Relaxed structures: Ga2SeS

A second layer was laid on a sheet of Ga2SeS, in different stackings. The atoms and the in-plane lattice relaxed, and the threefold axis kept the layers from sliding.

A sheet of Ga2SeS, two layers, parallel, S over Se, relaxed in PBE+D3(BJ) (GPAW):
8
Lattice="3.6887 0 0 -1.8444 3.1945 0 0 0 26.0964" pbc="T T F"
S 0 0 6.429
Ga 1.844 1.065 7.494
Ga 1.844 1.065 9.949
Se 0 0 11.181
S 0 0 14.917
Ga 1.844 1.065 15.98
Ga 1.844 1.065 18.435
Se 0 0 19.666

A sheet of Ga2SeS, two layers, parallel, S over a hollow, relaxed in PBE+D3(BJ) (GPAW):
8
Lattice="3.693 0 0 -1.8465 3.1982 0 0 0 25.3964" pbc="T T F"
S 0 0 6.402
Ga 1.847 1.066 7.464
Ga 1.847 1.066 9.919
Se 0 0 11.144
S 0 2.132 14.252
Ga 0 0 15.311
Ga 0 0 17.765
Se 0 2.132 18.994

A sheet of Ga2SeS, two layers, turned 180°, S over Ga, relaxed in PBE+D3(BJ) (GPAW):
8
Lattice="3.6912 0 0 -1.8456 3.1967 0 0 0 25.3964" pbc="T T F"
S 0 0 6.379
Ga 1.846 1.066 7.442
Ga 1.846 1.066 9.897
Se 0 0 11.124
S 1.846 1.066 14.272
Ga 0 0 15.332
Ga 0 0 17.787
Se 1.846 1.066 19.017

A sheet of Ga2SeS, two layers, turned 180°, S over a hollow, relaxed in PBE+D3(BJ) (GPAW):
8
Lattice="3.6932 0 0 -1.8466 3.1984 0 0 0 25.3964" pbc="T T F"
S 0 0 6.413
Ga 1.847 1.066 7.475
Ga 1.847 1.066 9.931
Se 0 0 11.156
S 0 2.132 14.24
Ga 1.847 1.066 15.299
Ga 1.847 1.066 17.754
Se 0 2.132 18.983
